Monoclinic Ru3PtNi8 from first principles

Ru3PtNi8 was derived from Fe3PtNi8 (C2/m; itself made from Ni3Fe by substitution) by replacing Fe by Ru.

Structure relaxed by PBEsol in a DFT program. Relaxed separately: the machine-learned potential MACE-MPA-0.

Computing times, on virtual CPUs of a shared Intel Xeon (Granite Rapids) server
Method | k-points | One run
PBEsol | 7×7×5 | 81 s on 4 CPUs
r2SCAN | 7×7×5 | 8 min on 1 CPU
MACE-MPA-0 | n/a | under 1 s on 1 CPU
One run is the wall time to compute the 12-atom cell from scratch, at fixed geometry with those k-points, plus any analysis of its bands, orbitals and charges, which differs between methods.

The density of states is a broadened average over interpolated bands, and can be 20% or more from the value at the Fermi level itself. The properties listed below are for a state with no moment on Ni.

The crystal is monoclinic (C2/m). Its primitive cell in fractional coordinates:
a, b, c = 5.067, 5.067, 6.211 Å; α, β, γ = 89.1°, 89.1°, 60.76°
Ru 0 0 0
Ru 0.3295 0.3295 0.6592
Ru 0.6705 0.6705 0.3408
Ni 0 0.5 0
Ni 0.8341 0.8341 0.6695
Ni 0.5 0 0
Ni 0.3307 0.8365 0.6622
Ni 0.1659 0.1659 0.3305
Ni 0.8365 0.3307 0.6622
Ni 0.6693 0.1635 0.3378
Ni 0.1635 0.6693 0.3378
Pt 0.5 0.5 0

Formation energy (eV/atom): PBEsol gives 0.142, MACE-MPA-0 gives 0.135
Volume per atom (Å³): PBEsol gives 11.59, MACE-MPA-0 gives 12.23
Bulk modulus (GPa): MACE-MPA-0 gives 231
Density of states within 0.4 eV of E_F (states/eV per atom): PBEsol gives 1.75

It has no band gap in PBEsol, and the states at the Fermi level are mainly Ni d and Ru d.

At 0 K, MACE-MPA-0 finds no imaginary vibration in a supercell of 48 atoms. In PBEsol it is unstable against its elements.